Relaxed structures: MgCd4Zn3O8

The amount of Ga in MgCd4Zn3O8 was varied, by putting it in place of one Cd atom (site 2 of 4) in cells of 32 and 16 atoms. In each cell the atoms and the lattice relaxed.

MgCd4Zn3O8 (Pm), relaxed in PBEsol (VASP):
{"group": "Pm", "cell": {"a": 8.113, "b": 3.388, "c": 8.124, "beta": 95.02}, "sites": [["Cd", "1b", 0.336, 0.5, 0.1608], ["Cd", "1b", 0.4141, 0.5, 0.5864], ["Cd", "1b", 0.836, 0.5, 0.6651], ["Cd", "1b", 0.9142, 0.5, 0.0872], ["Mg", "1a", 0.6692, 0, 0.334], ["O", "1a", 0.002, 0, 0.6394], ["O", "1a", 0.3912, 0, 0.7525], ["O", "1a", 0.5032, 0, 0.1426], ["O", "1a", 0.8901, 0, 0.2526], ["O", "1b", 0.1385, 0.5, 0.9539], ["O", "1b", 0.2066, 0.5, 0.3884], ["O", "1b", 0.6402, 0.5, 0.4563], ["O", "1b", 0.7052, 0.5, 0.8906], ["Zn", "1a", 0.0821, 0, 0.4178], ["Zn", "1a", 0.1692, 0, 0.83], ["Zn", "1a", 0.5809, 0, 0.9212]]}

MgCd4Zn3O8 (Pm), relaxed in LDA (CP2K):
{"group": "Pm", "cell": {"a": 8.054, "b": 3.347, "c": 8.065, "beta": 95.04}, "sites": [["Cd", "1b", 0.3343, 0.5, 0.1613], ["Cd", "1b", 0.4146, 0.5, 0.5855], ["Cd", "1b", 0.8351, 0.5, 0.6669], ["Cd", "1b", 0.9149, 0.5, 0.0853], ["Mg", "1a", 0.6709, 0, 0.3335], ["O", "1a", 0.0022, 0, 0.6394], ["O", "1a", 0.391, 0, 0.7528], ["O", "1a", 0.5024, 0, 0.1422], ["O", "1a", 0.8925, 0, 0.2518], ["O", "1b", 0.139, 0.5, 0.9526], ["O", "1b", 0.2061, 0.5, 0.3892], ["O", "1b", 0.6411, 0.5, 0.4578], ["O", "1b", 0.7038, 0.5, 0.8915], ["Zn", "1a", 0.0819, 0, 0.4185], ["Zn", "1a", 0.1694, 0, 0.8289], ["Zn", "1a", 0.5794, 0, 0.9215]]}

Ga substituting for Cd (site 2 of 4) in MgCd4Zn3O8 (Pm), 12.5% Ga, relaxed in r2SCAN (VASP):
32
Lattice="0 -6.7994 0 8.0899 0 -0.0345 -0.6096 3.3997 7.9988" pbc="T T T"
O 5.177 -6.793 -0.017
O 5.177 -3.406 -0.017
Zn 3.351 -3.401 0.672
Zn 3.351 0.001 0.672
O 7.652 -5.1 1.047
O 7.532 -1.7 1.211
Zn 6.59 -3.444 1.335
Zn 6.59 0.044 1.335
O 3.029 -1.7 1.651
O 3.268 -5.1 1.84
Cd 1.145 -5.1 2.624
Cd 1.104 -1.7 2.739
O 5.65 -3.624 3.145
O 5.65 0.224 3.145
Ga 4.493 -5.1 3.286
Cd 4.537 -1.7 3.29
O 0.836 -3.446 4.028
O 0.836 0.046 4.028
Zn 7.075 -3.462 4.605
Zn 7.075 0.063 4.605
O 3.432 1.7 4.864
O 3.255 -1.7 5.076
Mg 2.308 -3.416 5.309
Mg 2.308 0.016 5.309
O 6.724 -1.7 5.456
O 6.815 1.7 5.67
Cd 4.855 -1.7 6.633
Cd 4.883 1.7 6.673
O 1.542 -3.404 7.119
O 1.542 0.005 7.119
Cd 0.13 -1.7 7.177
Cd 0.156 1.7 7.432

Ga substituting for Cd (site 2 of 4) in MgCd4Zn3O8 (Pm), 12.5% Ga, relaxed in PBEsol (VASP):
32
Lattice="0 -6.7802 0 8.0735 0 -0.0282 -0.6022 3.3901 7.9897" pbc="T T T"
O 5.167 -6.776 -0.016
O 5.167 -3.395 -0.016
Zn 3.339 -3.391 0.672
Zn 3.339 0.001 0.672
O 7.643 -5.085 1.059
O 7.526 -1.695 1.212
Zn 6.58 -3.432 1.338
Zn 6.58 0.042 1.338
O 3.026 -1.695 1.657
O 3.26 -5.085 1.839
Cd 1.147 -5.085 2.62
Cd 1.103 -1.695 2.728
O 5.644 -3.606 3.144
O 5.644 0.216 3.144
Ga 4.49 -5.085 3.284
Cd 4.52 -1.695 3.29
O 0.836 -3.434 4.015
O 0.836 0.044 4.015
Zn 7.064 -3.449 4.604
Zn 7.064 0.059 4.604
O 3.436 1.695 4.864
O 3.267 -1.695 5.081
Mg 2.309 -3.406 5.306
Mg 2.309 0.016 5.306
O 6.722 -1.695 5.47
O 6.805 1.695 5.668
Cd 4.854 -1.695 6.631
Cd 4.877 1.695 6.663
O 1.531 -3.396 7.119
O 1.531 0.006 7.119
Cd 0.13 -1.695 7.178
Cd 0.15 1.695 7.418

Ga substituting for Cd (site 2 of 4) in MgCd4Zn3O8 (Pm), 12.5% Ga, relaxed in LDA (CP2K):
32
Lattice="0 -6.7085 0 8.0188 0 -0.0265 -0.5967 3.3543 7.9228" pbc="T T T"
O 5.129 -6.703 -0.011
O 5.129 -3.36 -0.011
Zn 3.317 -3.358 0.669
Zn 3.317 0.004 0.669
O 7.575 -5.031 1.052
O 7.466 -1.677 1.205
Zn 6.527 -3.393 1.331
Zn 6.527 0.039 1.331
O 3.015 -1.677 1.64
O 3.242 -5.031 1.82
Cd 1.138 -5.031 2.58
Cd 1.101 -1.677 2.69
O 5.617 -3.563 3.12
O 5.617 0.209 3.12
Ga 4.464 -5.031 3.257
Cd 4.485 -1.677 3.267
O 0.828 -3.399 3.971
O 0.828 0.044 3.971
Zn 7.021 -3.411 4.558
Zn 7.021 0.057 4.558
O 3.423 1.677 4.831
O 3.257 -1.677 5.046
Mg 2.291 -3.373 5.27
Mg 2.291 0.019 5.27
O 6.687 -1.677 5.419
O 6.767 1.677 5.613
Cd 4.835 -1.677 6.57
Cd 4.856 1.677 6.607
O 1.513 -3.359 7.079
Cd 0.118 -1.677 7.125
O 1.513 0.005 7.079
Cd 0.138 1.677 7.36

Ga substituting for Cd (site 2 of 4) in MgCd4Zn3O8 (Pm), 25% Ga, relaxed in r2SCAN (VASP):
16
Lattice="0 3.331 0 -0.604 0 7.9747 8.1604 0 -0.0233" pbc="T T T"
O 5.197 0 -0.015
Zn 3.383 0 0.681
O 7.598 1.666 1.174
Zn 6.586 0 1.354
O 3.316 1.666 1.859
Cd 1.157 1.666 2.594
O 5.51 0 3.208
Ga 4.503 1.666 3.312
O 0.871 0 4.003
Zn 7.181 0 4.571
O 3.452 1.666 4.871
Mg 2.348 0 5.272
O 6.856 1.666 5.54
Cd 4.966 1.666 6.621
O 1.614 0 7.09
Cd 0.135 1.666 7.31

Ga substituting for Cd (site 2 of 4) in MgCd4Zn3O8 (Pm), 25% Ga, relaxed in PBEsol (VASP):
16
Lattice="0 3.3285 0 -0.5952 0 7.961 8.1367 0 -0.016" pbc="T T T"
Zn 3.369 0 0.688
O 7.597 1.664 1.173
Zn 6.58 0 1.349
O 3.298 1.664 1.86
Cd 1.155 1.664 2.599
O 5.511 0 3.197
Ga 4.498 1.664 3.307
O 0.866 0 3.994
Zn 7.153 0 4.568
O 3.453 1.664 4.869
Mg 2.345 0 5.27
O 6.84 1.664 5.544
Cd 4.953 1.664 6.612
O 1.602 0 7.093
Cd 0.137 1.664 7.292
O 4.587 0 7.948

Ga substituting for Cd (site 2 of 4) in MgCd4Zn3O8 (Pm), 25% Ga, relaxed in LDA (CP2K):
16
Lattice="0 3.2967 0 -0.5954 0 7.8909 8.0809 0 -0.0203" pbc="T T T"
O 5.138 0 -0.008
Zn 3.339 0 0.683
O 7.524 1.648 1.158
Zn 6.523 0 1.34
O 3.276 1.648 1.838
Cd 1.142 1.648 2.559
O 5.488 0 3.166
Ga 4.476 1.648 3.273
O 0.854 0 3.947
Zn 7.107 0 4.517
O 3.443 1.648 4.83
Mg 2.333 0 5.223
O 6.794 1.648 5.484
Cd 4.927 1.648 6.557
O 1.577 0 7.042
Cd 0.123 1.648 7.233
